Relaxed structures: GaAl3PAs3

One point defect at a time was put into GaAl3PAs3: P-on-Ga antisite; As vacancy (next to 4 Al). The perfect cell has 32 atoms. Its lattice was held, and the atoms relaxed.

GaAl3PAs3 (Pmm2), relaxed in r2SCAN:
{"group": "Pmm2", "cell": {"a": 3.978, "b": 7.959, "c": 5.616}, "sites": [["Al", "1c", 0.5, 0, 0.503], ["Al", "2g", 0, 0.2568, 0.0042], ["As", "1a", 0, 0, 0.2489], ["As", "2h", 0.5, 0.2534, 0.7503], ["Ga", "1d", 0.5, 0.5, 0.4888], ["P", "1b", 0, 0.5, 0.2502]]}

A neutral P-on-Ga antisite in GaAl3PAs3 (Pmm2), 32-atom cell, relaxed in r2SCAN:
{"group": "Fmm2", "cell": {"a": 15.913, "b": 15.917, "c": 11.232}, "sites": [["Al", "8b", 0.25, 0.25, 0.3744], ["Al", "8c", 0, 0.2496, 0.3742], ["Al", "16e", 0.1259, 0.1206, 0.6228], ["Al", "16e", 0.1262, 0.1216, 0.122], ["As", "8c", 0, 0.1228, 0.7489], ["As", "8c", 0, 0.1235, 0.2476], ["As", "16e", 0.1248, 0.2494, 0.5011], ["As", "16e", 0.2498, 0.1237, 0.2506], ["Ga", "4a", 0, 0, 0.379], ["Ga", "8d", 0.2462, 0, 0.3801], ["P", "4a", 0, 0, 0.8839], ["P", "8d", 0.1229, 0, 0.4992], ["P", "8d", 0.1333, 0, 0.0012]]}

A neutral P-on-Ga antisite in GaAl3PAs3 (Pmm2), 32-atom cell, relaxed in PBEsol:
{"group": "Fmm2", "cell": {"a": 15.897, "b": 15.906, "c": 11.215}, "sites": [["Al", "8b", 0.25, 0.25, 0.3742], ["Al", "8c", 0, 0.2496, 0.3742], ["Al", "16e", 0.1258, 0.1202, 0.6231], ["Al", "16e", 0.1259, 0.1213, 0.1215], ["As", "8c", 0, 0.1223, 0.7499], ["As", "8c", 0, 0.1233, 0.2477], ["As", "16e", 0.1248, 0.2492, 0.5016], ["As", "16e", 0.2496, 0.1233, 0.2506], ["Ga", "4a", 0, 0, 0.3792], ["Ga", "8d", 0.2462, 0, 0.3803], ["P", "4a", 0, 0, 0.8849], ["P", "8d", 0.1229, 0, 0.4989], ["P", "8d", 0.1319, 0, 0.9993]]}

A neutral As vacancy (next to 4 Al) in GaAl3PAs3 (Pmm2), 32-atom cell, spin-polarized, relaxed in r2SCAN:
{"group": "Fmm2", "cell": {"a": 15.913, "b": 15.917, "c": 11.232}, "sites": [["Al", "8c", 0, 0.1267, 0.4818], ["Al", "8c", 0, 0.1273, 0.9997], ["Al", "8d", 0.1083, 0, 0.2659], ["Al", "8d", 0.1266, 0, 0.7457], ["Al", "16e", 0.2488, 0.127, 0], ["As", "4a", 0, 0, 0.8744], ["As", "8d", 0.2455, 0, 0.375], ["As", "16e", 0.1228, 0.1237, 0.1308], ["As", "16e", 0.1229, 0.1255, 0.6193], ["Ga", "16e", 0.1244, 0.2489, 0.7538], ["P", "8b", 0.25, 0.25, 0.3761], ["P", "8c", 0, 0.2462, 0.873]]}

A neutral As vacancy (next to 4 Al) in GaAl3PAs3 (Pmm2), 32-atom cell, spin-polarized, relaxed in PBEsol:
{"group": "Fmm2", "cell": {"a": 15.897, "b": 15.906, "c": 11.215}, "sites": [["Al", "8c", 0, 0.1242, 0.4785], ["Al", "8c", 0, 0.1277, 0.0003], ["Al", "8d", 0.1063, 0, 0.2704], ["Al", "8d", 0.1266, 0, 0.7449], ["Al", "16e", 0.2485, 0.127, 0], ["As", "4a", 0, 0, 0.8745], ["As", "8d", 0.2456, 0, 0.3748], ["As", "16e", 0.1223, 0.1256, 0.6181], ["As", "16e", 0.1226, 0.1229, 0.1322], ["Ga", "16e", 0.1243, 0.249, 0.7536], ["P", "8b", 0.25, 0.25, 0.3756], ["P", "8c", 0, 0.247, 0.8727]]}
